Relaxed structures: BaMgAl

A uniaxial stress strained BaMgAl along [110]. Positive strain is tensile. Indices refer to the conventional cell of the ordered crystal (I4/mmm). The atoms and the rest of the lattice relaxed, so that the only stress is the imposed one.

BaMgAl (I4/mmm), relaxed in PBEsol (our DFT code):
{"group": "I4/mmm", "cell": {"a": 4.778, "c": 16.173}, "sites": [["Al", "4e", 0, 0, 0.4019], ["Ba", "4e", 0, 0, 0.1746], ["Mg", "4c", 0, 0.5, 0]]}

BaMgAl (I4/mmm), relaxed in AM05 (VASP):
{"group": "I4/mmm", "cell": {"a": 4.795, "c": 16.218}, "sites": [["Al", "4e", 0, 0, 0.4027], ["Ba", "4e", 0, 0, 0.1737], ["Mg", "4c", 0, 0.5, 0]]}

BaMgAl (I4/mmm), relaxed in TM (VASP):
{"group": "I4/mmm", "cell": {"a": 4.794, "c": 16.088}, "sites": [["Al", "4e", 0, 0, 0.4037], ["Ba", "4e", 0, 0, 0.1747], ["Mg", "4c", 0, 0.5, 0]]}

BaMgAl (I4/mmm), relaxed in r2SCAN+SOC (our DFT code):
{"group": "I4/mmm", "cell": {"a": 4.871, "c": 16.197}, "sites": [["Al", "4e", 0, 0, 0.4044], ["Ba", "4e", 0, 0, 0.1737], ["Mg", "4c", 0, 0.5, 0]]}

BaMgAl (I4/mmm), relaxed in HSEsol (our DFT code):
{"group": "I4/mmm", "cell": {"a": 4.821, "c": 16.078}, "sites": [["Al", "4e", 0, 0, 0.4027], ["Ba", "4e", 0, 0, 0.1751], ["Mg", "4c", 0, 0.5, 0]]}

BaMgAl (I4/mmm), relaxed in HSE06 (our DFT code):
{"group": "I4/mmm", "cell": {"a": 4.863, "c": 16.294}, "sites": [["Al", "4e", 0, 0, 0.4034], ["Ba", "4e", 0, 0, 0.1735], ["Mg", "4c", 0, 0.5, 0]]}

BaMgAl (I4/mmm), -2% uniaxial strain along [110], relaxed in r2SCAN (our DFT code):
{"group": "Fmmm", "cell": {"a": 6.75, "b": 6.895, "c": 16.375}, "sites": [["Al", "8i", 0, 0, 0.4043], ["Ba", "8i", 0, 0, 0.173], ["Mg", "8e", 0.25, 0.25, 0]]}

BaMgAl (I4/mmm), -2% uniaxial strain along [110], relaxed in PBEsol (our DFT code):
{"group": "Fmmm", "cell": {"a": 6.623, "b": 6.753, "c": 16.386}, "sites": [["Al", "8i", 0, 0, 0.4017], ["Ba", "8i", 0, 0, 0.1741], ["Mg", "8e", 0.25, 0.25, 0]]}

BaMgAl (I4/mmm), -2% uniaxial strain along [110], relaxed in TM (VASP):
{"group": "Fmmm", "cell": {"a": 6.645, "b": 6.785, "c": 16.257}, "sites": [["Al", "8i", 0, 0, 0.4036], ["Ba", "8i", 0, 0, 0.1743], ["Mg", "8e", 0.25, 0.25, 0]]}

BaMgAl (I4/mmm), -2% uniaxial strain along [110], relaxed in r2SCAN+SOC (our DFT code):
{"group": "Fmmm", "cell": {"a": 6.751, "b": 6.899, "c": 16.352}, "sites": [["Al", "8i", 0, 0, 0.4044], ["Ba", "8i", 0, 0, 0.1732], ["Mg", "8e", 0.25, 0.25, 0]]}

BaMgAl (I4/mmm), -2% uniaxial strain along [110], relaxed in HSEsol (our DFT code):
{"group": "Fmmm", "cell": {"a": 6.682, "b": 6.832, "c": 16.217}, "sites": [["Al", "8i", 0, 0, 0.4027], ["Ba", "8i", 0, 0, 0.1746], ["Mg", "8e", 0.25, 0.25, 0]]}

BaMgAl (I4/mmm), -2% uniaxial strain along [110], relaxed in HSE06 (our DFT code):
{"group": "Fmmm", "cell": {"a": 6.74, "b": 6.886, "c": 16.489}, "sites": [["Al", "8i", 0, 0, 0.4036], ["Ba", "8i", 0, 0, 0.1725], ["Mg", "8e", 0.25, 0.25, 0]]}

BaMgAl (I4/mmm), -1% uniaxial strain along [110], relaxed in r2SCAN (our DFT code):
{"group": "Fmmm", "cell": {"a": 6.819, "b": 6.892, "c": 16.285}, "sites": [["Al", "8i", 0, 0, 0.4043], ["Ba", "8i", 0, 0, 0.1733], ["Mg", "8e", 0.25, 0.25, 0]]}

BaMgAl (I4/mmm), -1% uniaxial strain along [110], relaxed in TM (VASP):
{"group": "Fmmm", "cell": {"a": 6.712, "b": 6.784, "c": 16.163}, "sites": [["Al", "8i", 0, 0, 0.4036], ["Ba", "8i", 0, 0, 0.1745], ["Mg", "8e", 0.25, 0.25, 0]]}

BaMgAl (I4/mmm), -1% uniaxial strain along [110], relaxed in r2SCAN+SOC (our DFT code):
{"group": "Fmmm", "cell": {"a": 6.819, "b": 6.894, "c": 16.268}, "sites": [["Al", "8i", 0, 0, 0.4044], ["Ba", "8i", 0, 0, 0.1734], ["Mg", "8e", 0.25, 0.25, 0]]}

BaMgAl (I4/mmm), -1% uniaxial strain along [110], relaxed in HSEsol (our DFT code):
{"group": "Fmmm", "cell": {"a": 6.75, "b": 6.826, "c": 16.14}, "sites": [["Al", "8i", 0, 0, 0.4027], ["Ba", "8i", 0, 0, 0.175], ["Mg", "8e", 0.25, 0.25, 0]]}

BaMgAl (I4/mmm), -1% uniaxial strain along [110], relaxed in HSE06 (our DFT code):
{"group": "Fmmm", "cell": {"a": 6.809, "b": 6.884, "c": 16.378}, "sites": [["Al", "8i", 0, 0, 0.4034], ["Ba", "8i", 0, 0, 0.1731], ["Mg", "8e", 0.25, 0.25, 0]]}

BaMgAl (I4/mmm), +1% uniaxial strain along [110], relaxed in r2SCAN (our DFT code):
{"group": "Fmmm", "cell": {"a": 6.881, "b": 6.957, "c": 16.146}, "sites": [["Al", "8i", 0, 0, 0.4043], ["Ba", "8i", 0, 0, 0.1738], ["Mg", "8e", 0.25, 0.25, 0]]}

BaMgAl (I4/mmm), +1% uniaxial strain along [110], relaxed in PBEsol (our DFT code):
{"group": "Fmmm", "cell": {"a": 6.753, "b": 6.825, "c": 16.097}, "sites": [["Al", "8i", 0, 0, 0.402], ["Ba", "8i", 0, 0, 0.1748], ["Mg", "8e", 0.25, 0.25, 0]]}

BaMgAl (I4/mmm), +1% uniaxial strain along [110], relaxed in TM (VASP):
{"group": "Fmmm", "cell": {"a": 6.775, "b": 6.848, "c": 16.019}, "sites": [["Al", "8i", 0, 0, 0.4038], ["Ba", "8i", 0, 0, 0.1749], ["Mg", "8e", 0.25, 0.25, 0]]}

BaMgAl (I4/mmm), +1% uniaxial strain along [110], relaxed in r2SCAN+SOC (our DFT code):
{"group": "Fmmm", "cell": {"a": 6.881, "b": 6.957, "c": 16.134}, "sites": [["Al", "8i", 0, 0, 0.4045], ["Ba", "8i", 0, 0, 0.1739], ["Mg", "8e", 0.25, 0.25, 0]]}

BaMgAl (I4/mmm), +1% uniaxial strain along [110], relaxed in HSEsol (our DFT code):
{"group": "Fmmm", "cell": {"a": 6.81, "b": 6.887, "c": 16.013}, "sites": [["Al", "8i", 0, 0, 0.4027], ["Ba", "8i", 0, 0, 0.1753], ["Mg", "8e", 0.25, 0.25, 0]]}

BaMgAl (I4/mmm), +1% uniaxial strain along [110], relaxed in HSE06 (our DFT code):
{"group": "Fmmm", "cell": {"a": 6.87, "b": 6.947, "c": 16.223}, "sites": [["Al", "8i", 0, 0, 0.4034], ["Ba", "8i", 0, 0, 0.1737], ["Mg", "8e", 0.25, 0.25, 0]]}

BaMgAl (I4/mmm), +2% uniaxial strain along [110], relaxed in r2SCAN (our DFT code):
{"group": "Fmmm", "cell": {"a": 6.874, "b": 7.026, "c": 16.087}, "sites": [["Al", "8i", 0, 0, 0.4044], ["Ba", "8i", 0, 0, 0.174], ["Mg", "8e", 0.25, 0.25, 0]]}

BaMgAl (I4/mmm), +2% uniaxial strain along [110], relaxed in PBEsol (our DFT code):
{"group": "Fmmm", "cell": {"a": 6.748, "b": 6.893, "c": 16.03}, "sites": [["Al", "8i", 0, 0, 0.4022], ["Ba", "8i", 0, 0, 0.175], ["Mg", "8e", 0.25, 0.25, 0]]}

BaMgAl (I4/mmm), +2% uniaxial strain along [110], relaxed in AM05 (VASP):
{"group": "Fmmm", "cell": {"a": 6.771, "b": 6.917, "c": 16.074}, "sites": [["Al", "8i", 0, 0, 0.4029], ["Ba", "8i", 0, 0, 0.1742], ["Mg", "8e", 0.25, 0.25, 0]]}

BaMgAl (I4/mmm), +2% uniaxial strain along [110], relaxed in TM (VASP):
{"group": "Fmmm", "cell": {"a": 6.77, "b": 6.916, "c": 15.96}, "sites": [["Al", "8i", 0, 0, 0.4039], ["Ba", "8i", 0, 0, 0.175], ["Mg", "8e", 0.25, 0.25, 0]]}

BaMgAl (I4/mmm), +2% uniaxial strain along [110], relaxed in r2SCAN+SOC (our DFT code):
{"group": "Fmmm", "cell": {"a": 6.874, "b": 7.026, "c": 16.078}, "sites": [["Al", "8i", 0, 0, 0.4045], ["Ba", "8i", 0, 0, 0.1741], ["Mg", "8e", 0.25, 0.25, 0]]}

BaMgAl (I4/mmm), +2% uniaxial strain along [110], relaxed in HSEsol (our DFT code):
{"group": "Fmmm", "cell": {"a": 6.801, "b": 6.955, "c": 15.962}, "sites": [["Al", "8i", 0, 0, 0.4029], ["Ba", "8i", 0, 0, 0.1754], ["Mg", "8e", 0.25, 0.25, 0]]}

BaMgAl (I4/mmm), +2% uniaxial strain along [110], relaxed in HSE06 (our DFT code):
{"group": "Fmmm", "cell": {"a": 6.863, "b": 7.016, "c": 16.159}, "sites": [["Al", "8i", 0, 0, 0.4035], ["Ba", "8i", 0, 0, 0.1739], ["Mg", "8e", 0.25, 0.25, 0]]}

BaMgAl (I4/mmm), +2% uniaxial strain along [110], other dimensions held, relaxed in r2SCAN (our DFT code):
{"group": "Fmmm", "cell": {"a": 6.888, "b": 7.026, "c": 16.211}, "sites": [["Al", "8i", 0, 0, 0.4046], ["Ba", "8i", 0, 0, 0.1732], ["Mg", "8e", 0.25, 0.25, 0]]}

BaMgAl (I4/mmm), +2% uniaxial strain along [110], other dimensions held, relaxed in PBEsol (our DFT code):
{"group": "Fmmm", "cell": {"a": 6.758, "b": 6.893, "c": 16.174}, "sites": [["Al", "8i", 0, 0, 0.4024], ["Ba", "8i", 0, 0, 0.1742], ["Mg", "8e", 0.25, 0.25, 0]]}

BaMgAl (I4/mmm), +2% uniaxial strain along [110], other dimensions held, relaxed in TM (VASP):
{"group": "Fmmm", "cell": {"a": 6.78, "b": 6.916, "c": 16.086}, "sites": [["Al", "8i", 0, 0, 0.4041], ["Ba", "8i", 0, 0, 0.1743], ["Mg", "8e", 0.25, 0.25, 0]]}

BaMgAl (I4/mmm), +2% uniaxial strain along [110], other dimensions held, relaxed in r2SCAN+SOC (our DFT code):
{"group": "Fmmm", "cell": {"a": 6.888, "b": 7.026, "c": 16.196}, "sites": [["Al", "8i", 0, 0, 0.4047], ["Ba", "8i", 0, 0, 0.1733], ["Mg", "8e", 0.25, 0.25, 0]]}

BaMgAl (I4/mmm), +2% uniaxial strain along [110], other dimensions held, relaxed in HSEsol (our DFT code):
{"group": "Fmmm", "cell": {"a": 6.818, "b": 6.955, "c": 16.069}, "sites": [["Al", "8i", 0, 0, 0.403], ["Ba", "8i", 0, 0, 0.1748], ["Mg", "8e", 0.25, 0.25, 0]]}

BaMgAl (I4/mmm), +2% uniaxial strain along [110], other dimensions held, relaxed in HSE06 (our DFT code):
{"group": "Fmmm", "cell": {"a": 6.878, "b": 7.016, "c": 16.292}, "sites": [["Al", "8i", 0, 0, 0.4037], ["Ba", "8i", 0, 0, 0.1731], ["Mg", "8e", 0.25, 0.25, 0]]}
